Crystal record: Na5NCl2 (R-3m)

Na5NCl2 was built from Li5NCl2 (R-3m) by replacing Li by Na.

How was it computed?
We optimised the atoms and lattice with plane-wave r2SCAN in VASP, keeping the symmetry. We then ran the hybrid HSE06 (VASP) on the result. For comparison we relaxed it with PBEsol (VASP) and the machine-learned potential PET-MAD-S 1.6.

Computing times, on virtual CPUs of a shared AMD EPYC server
Method | k-points | One run
r2SCAN (VASP) | 7×7×7 | 4.7 min on 2 CPUs
PBEsol (VASP) | 7×7×7 | 2.2 min on 1 CPU
LAK (VASP) | 7×7×7 | 12 min on 1 CPU
LC-ωPBE (VASP) | 4×4×4 | 10 min on 12 CPUs
HSE06 (VASP) | 8×8×8 | 56 min on 16 CPUs
PET-MAD-S 1.6 | n/a | under 1 s on 1 CPU
One run is the wall time to compute the 8-atom cell from scratch, at fixed geometry with those k-points, plus any analysis of its bands, orbitals and charges, which differs between methods. HSE06 (VASP) takes its exact exchange from every second k-point along each axis.

Where are the atoms?
data_Na5NCl2
_symmetry_space_group_name_H-M 'R-3m'
_symmetry_Int_Tables_number 166
_cell_length_a 4.233
_cell_length_b 4.233
_cell_length_c 32.097
_cell_angle_alpha 90
_cell_angle_beta 90
_cell_angle_gamma 120
loop_
_atom_site_label
_atom_site_fract_x
_atom_site_fract_y
_atom_site_fract_z
Na1 0 0 0
Na2 0 0 0.1802
Na3 0 0 0.4272
N1 0 0 0.5
Cl1 0 0 0.2859

What does the calculation predict?
Property | Method and value
Band gap (eV) | r2SCAN gives 0.13, HSE06 gives 0.54, PBEsol gives 0.00
Formation energy (eV/atom) | r2SCAN gives −0.946, PBEsol gives −0.788, PET-MAD-S 1.6 gives −0.952
Volume per atom (Å³) | r2SCAN gives 20.76, PBEsol gives 20.98, PET-MAD-S 1.6 gives 20.80
Bulk modulus (GPa) | PBEsol gives 24, PET-MAD-S 1.6 gives 25
Shear modulus (GPa) | PBEsol gives 14, PET-MAD-S 1.6 gives 16
Debye temperature from elasticity (K) | PBEsol gives 323, PET-MAD-S 1.6 gives 341

The r2SCAN gap is so narrow that the bands may be crossed or inverted. LC-ωPBE typically makes a semiconductor's gap 4.5 eV too wide. The hybrid LC-ωPBE in the program VASP disagrees on the band gap, giving 5.34 eV.

What is known of its stability?
At 0 K, PBEsol finds no imaginary vibration at the zone centre.